Relaxed structures: In3Al2N4Sb

Hydrostatic pressure was applied to In3Al2N4Sb. The atoms and the lattice relaxed at each pressure.

In3Al2N4Sb (R3m), relaxed in PBEsol (VASP):
{"group": "R3m", "cell": {"a": 3.51, "c": 46.205}, "sites": [["Al", "3a", 0, 0, 0.213], ["Al", "3a", 0, 0, 0.785], ["In", "3a", 0, 0, 0.395], ["In", "3a", 0, 0, 0.6035], ["In", "3a", 0, 0, 0.9993], ["N", "3a", 0, 0, 0.3488], ["N", "3a", 0, 0, 0.5545], ["N", "3a", 0, 0, 0.7452], ["N", "3a", 0, 0, 0.9523], ["Sb", "3a", 0, 0, 0.1534]]}

In3Al2N4Sb (R3m), relaxed in LDA (SIESTA):
{"group": "R3m", "cell": {"a": 3.5, "c": 45.889}, "sites": [["Al", "3a", 0, 0, 0.2146], ["Al", "3a", 0, 0, 0.7872], ["In", "3a", 0, 0, 0.0007], ["In", "3a", 0, 0, 0.3968], ["In", "3a", 0, 0, 0.6048], ["N", "3a", 0, 0, 0.0478], ["N", "3a", 0, 0, 0.2545], ["N", "3a", 0, 0, 0.4457], ["N", "3a", 0, 0, 0.6512], ["Sb", "3a", 0, 0, 0.8466]]}

In3Al2N4Sb (R3m), at 1.5 GPa, relaxed in r2SCAN (VASP):
{"group": "R3m", "cell": {"a": 3.518, "c": 45.889}, "sites": [["Al", "3a", 0, 0, 0.2144], ["Al", "3a", 0, 0, 0.7877], ["In", "3a", 0, 0, 0.0006], ["In", "3a", 0, 0, 0.3967], ["In", "3a", 0, 0, 0.6046], ["N", "3a", 0, 0, 0.0479], ["N", "3a", 0, 0, 0.2541], ["N", "3a", 0, 0, 0.4458], ["N", "3a", 0, 0, 0.6511], ["Sb", "3a", 0, 0, 0.8471]]}

In3Al2N4Sb (R3m), at 1.5 GPa, relaxed in PBEsol (VASP):
{"group": "R3m", "cell": {"a": 3.491, "c": 46.078}, "sites": [["Al", "3a", 0, 0, 0.2149], ["Al", "3a", 0, 0, 0.787], ["In", "3a", 0, 0, 0.0008], ["In", "3a", 0, 0, 0.3967], ["In", "3a", 0, 0, 0.605], ["N", "3a", 0, 0, 0.0477], ["N", "3a", 0, 0, 0.2547], ["N", "3a", 0, 0, 0.4456], ["N", "3a", 0, 0, 0.6512], ["Sb", "3a", 0, 0, 0.8463]]}

In3Al2N4Sb (R3m), at 1.5 GPa, relaxed in LDA (SIESTA):
{"group": "R3m", "cell": {"a": 3.482, "c": 45.746}, "sites": [["Al", "3a", 0, 0, 0.2128], ["Al", "3a", 0, 0, 0.7855], ["In", "3a", 0, 0, 0.3952], ["In", "3a", 0, 0, 0.6031], ["In", "3a", 0, 0, 0.9992], ["N", "3a", 0, 0, 0.3488], ["N", "3a", 0, 0, 0.5542], ["N", "3a", 0, 0, 0.7455], ["N", "3a", 0, 0, 0.9521], ["Sb", "3a", 0, 0, 0.1536]]}

In3Al2N4Sb (R3m), at 3 GPa, relaxed in r2SCAN (VASP):
{"group": "R3m", "cell": {"a": 3.501, "c": 45.77}, "sites": [["Al", "3a", 0, 0, 0.2143], ["Al", "3a", 0, 0, 0.7877], ["In", "3a", 0, 0, 0.0007], ["In", "3a", 0, 0, 0.3968], ["In", "3a", 0, 0, 0.6046], ["N", "3a", 0, 0, 0.0479], ["N", "3a", 0, 0, 0.2541], ["N", "3a", 0, 0, 0.4459], ["N", "3a", 0, 0, 0.6511], ["Sb", "3a", 0, 0, 0.8468]]}

In3Al2N4Sb (R3m), at 3 GPa, relaxed in PBEsol (VASP):
{"group": "R3m", "cell": {"a": 3.471, "c": 45.987}, "sites": [["Al", "3a", 0, 0, 0.215], ["Al", "3a", 0, 0, 0.787], ["In", "3a", 0, 0, 0.0009], ["In", "3a", 0, 0, 0.3968], ["In", "3a", 0, 0, 0.6051], ["N", "3a", 0, 0, 0.0477], ["N", "3a", 0, 0, 0.2547], ["N", "3a", 0, 0, 0.4456], ["N", "3a", 0, 0, 0.6512], ["Sb", "3a", 0, 0, 0.846]]}

In3Al2N4Sb (R3m), at 3 GPa, relaxed in LDA (SIESTA):
{"group": "R3m", "cell": {"a": 3.465, "c": 45.617}, "sites": [["Al", "3a", 0, 0, 0.2127], ["Al", "3a", 0, 0, 0.7855], ["In", "3a", 0, 0, 0.3952], ["In", "3a", 0, 0, 0.6029], ["In", "3a", 0, 0, 0.9991], ["N", "3a", 0, 0, 0.3488], ["N", "3a", 0, 0, 0.5541], ["N", "3a", 0, 0, 0.7456], ["N", "3a", 0, 0, 0.9521], ["Sb", "3a", 0, 0, 0.1538]]}

In3Al2N4Sb (R3m), at 4.5 GPa, relaxed in r2SCAN (VASP):
{"group": "R3m", "cell": {"a": 3.484, "c": 45.663}, "sites": [["Al", "3a", 0, 0, 0.2143], ["Al", "3a", 0, 0, 0.7877], ["In", "3a", 0, 0, 0.0008], ["In", "3a", 0, 0, 0.3969], ["In", "3a", 0, 0, 0.6046], ["N", "3a", 0, 0, 0.0479], ["N", "3a", 0, 0, 0.2541], ["N", "3a", 0, 0, 0.446], ["N", "3a", 0, 0, 0.6511], ["Sb", "3a", 0, 0, 0.8466]]}

In3Al2N4Sb (R3m), at 4.5 GPa, relaxed in PBEsol (VASP):
{"group": "R3m", "cell": {"a": 3.454, "c": 45.897}, "sites": [["Al", "3a", 0, 0, 0.215], ["Al", "3a", 0, 0, 0.787], ["In", "3a", 0, 0, 0.001], ["In", "3a", 0, 0, 0.3969], ["In", "3a", 0, 0, 0.6051], ["N", "3a", 0, 0, 0.0477], ["N", "3a", 0, 0, 0.2547], ["N", "3a", 0, 0, 0.4457], ["N", "3a", 0, 0, 0.6512], ["Sb", "3a", 0, 0, 0.8458]]}

In3Al2N4Sb (R3m), at 4.5 GPa, relaxed in LDA (SIESTA):
{"group": "R3m", "cell": {"a": 3.448, "c": 45.506}, "sites": [["Al", "3a", 0, 0, 0.2144], ["Al", "3a", 0, 0, 0.7873], ["In", "3a", 0, 0, 0.0009], ["In", "3a", 0, 0, 0.3972], ["In", "3a", 0, 0, 0.6048], ["N", "3a", 0, 0, 0.0479], ["N", "3a", 0, 0, 0.2544], ["N", "3a", 0, 0, 0.446], ["N", "3a", 0, 0, 0.6511], ["Sb", "3a", 0, 0, 0.8459]]}
